Relaxed structures: SrMgO2

Films of SrMgO2 with (001) faces were cut to different thicknesses. Each has the bulk's composition, and bare surfaces. The in-plane lattice was held at the bulk's, and all atoms relaxed.

SrMgO2 (Pnma), relaxed in PBE:
{"group": "Pnma", "cell": {"a": 5.888, "b": 3.377, "c": 11.406}, "sites": [["Mg", "4c", 0.1835, 0.25, 0.369], ["O", "4c", 0.0728, 0.75, 0.7431], ["O", "4c", 0.2489, 0.25, 0.9593], ["Sr", "4c", 0.1698, 0.75, 0.1312]]}

The (001) surface of SrMgO2 (Pnma), 5.7 Å film, relaxed in PBE:
8
Lattice="5.8883 0 0 0 3.3771 0 0 0 17.7744" pbc="T T F"
O 4.071 0.844 6.665
Mg 4.914 2.533 6.813
Sr 2.176 0.844 8.098
O 0.43 2.533 8.152
O 3.374 2.533 9.622
Sr 5.12 0.844 9.677
Mg 1.97 2.533 10.962
O 1.127 0.844 11.11

The (001) surface of SrMgO2 (Pnma), 11.4 Å film, relaxed in PBE:
16
Lattice="5.8883 0 0 0 3.3771 0 0 0 23.4773" pbc="T T F"
O 4.718 0.844 6.833
Mg 5.207 2.533 7.513
Sr 2.481 0.844 7.765
O 0.898 2.533 8.817
O 3.749 2.533 9.092
Sr 5.352 0.844 10.114
Mg 2.418 2.533 10.576
O 1.7 0.844 11.464
O 4.188 2.533 12.013
Mg 3.47 0.844 12.901
Sr 0.536 2.533 13.363
O 2.139 0.844 14.385
O 4.991 0.844 14.66
Sr 3.407 2.533 15.712
Mg 0.681 0.844 15.965
O 1.17 2.533 16.644

The (001) surface of SrMgO2 (Pnma), 17.1 Å film, relaxed in PBE:
24
Lattice="5.8883 0 0 0 3.3771 0 0 0 29.1803" pbc="T T F"
O 4.55 0.844 6.916
Mg 5.047 2.533 7.586
Sr 2.322 0.844 7.863
O 0.738 2.533 8.887
O 3.603 2.533 9.187
Sr 5.215 0.844 10.183
Mg 2.316 2.533 10.702
O 1.546 0.844 11.564
O 4.009 2.533 12.108
Mg 3.372 0.844 13.051
Sr 0.449 2.533 13.382
O 1.976 0.844 14.571
O 4.92 0.844 14.61
Sr 3.394 2.533 15.799
Mg 0.428 0.844 16.129
O 1.065 2.533 17.072
O 4.49 0.844 17.616
Mg 5.26 2.533 18.478
Sr 2.271 0.844 18.997
O 0.658 2.533 19.993
O 3.682 2.533 20.293
Sr 5.267 0.844 21.317
Mg 2.103 2.533 21.595
O 1.606 0.844 22.265
